Ti5Cr3C2N2 (C2)

Ti5Cr3C2N2 was modelled from Ti5Mo3C2N2 (C2; itself made from Ti2N by substitution) by replacing Mo by Cr.

Method
VASP relaxed the cell in r2SCAN, with PBE PAW potentials (C, N, Ti_sv, Cr), a 520 eV cutoff, Gaussian smearing of 0.1 eV. That geometry also served for N12 (VASP). A copy was also relaxed with PBEsol (VASP) and the machine-learned potential PET-OMat-S.

Computing times, on virtual CPUs of a shared Intel Xeon server
Method | k-points | One run
r2SCAN (VASP) | 7×7×6 | not given
PBEsol (VASP) | 7×7×6 | not given
N12 (VASP) | 7×7×6 | not given
HSE06 (VASP) | 4×4×3 | not given
PET-OMat-S | n/a | under 1 s on 1 CPU
PBEsol+DMFT (w2dynamics) | 8×8×6 | 22 min on 16 CPUs
One run is the wall time to compute the 12-atom cell from scratch, at fixed geometry with those k-points, plus any analysis of its bands, orbitals and charges, which differs between methods. DMFT's k-points and times are for primitive cells, which can have fewer atoms, and one run covers its bands and all the iterations of its loop.

r2SCAN tends to overstate a metal's moments. The formation energy's elemental references include diamond-cubic C. N12 is a nonseparable gradient functional of the Minnesota family, fitted to molecules and solids. The density of states is a broadened average over interpolated bands, and can be 20% or more from the value at the Fermi level itself. The spins were started parallel, and another order may lie lower. A review of the runs doubts the formation energy from N12 (VASP), as the result may owe much to the strain of another method's geometry.

Structure
data_Ti5Cr3C2N2
_symmetry_space_group_name_H-M 'C2'
_symmetry_Int_Tables_number 5
_cell_length_a 5.81
_cell_length_b 8.68
_cell_length_c 5.822
_cell_angle_alpha 90
_cell_angle_beta 91.44
_cell_angle_gamma 90
loop_
_atom_site_label
_atom_site_fract_x
_atom_site_fract_y
_atom_site_fract_z
C1 0 0.5045 0
C2 0 0.0029 0.5
N1 0.2538 0.2503 0.2464
Ti1 0 0.2663 0
Ti2 0.2468 0.016 0.2461
Ti3 0 0.2374 0.5
Ti4 0 0.7657 0.5
Cr1 0 0.7321 0
Cr2 0.243 0.4792 0.252

Properties
Property | Method and value
Formation energy (eV/atom) | PBEsol gives −0.774, PET-OMat-S gives −0.702
Spin moment per atom (μB) | PBEsol gives 0.07, N12 gives 0.13
Volume per atom (Å³) | PBEsol gives 11.49, PET-OMat-S gives 11.94
Density of states within 0.4 eV of E_F (states/eV per atom) | PBEsol gives 0.75, N12 gives 0.85

Dynamical mean-field theory (PBEsol+DMFT in w2dynamics; U = 5.7 eV and J = 0.7 eV on Cr d; U = 4.6 eV and J = 0.57 eV on Ti d; a static U of 6 eV on N p) describes the paramagnet at 600 K. Such results depend on U and J, and some true Mott insulators stay metals. The paramagnet is a metal whose quasiparticles are damped, so its mass enhancement is rough. It has a mass enhancement of 1.8 and unscreened d moments of up to 1.3 μB.

Stability
At 0 K, PET-OMat-S finds it unstable, with imaginary vibration at the zone centre (down to 51i cm⁻¹).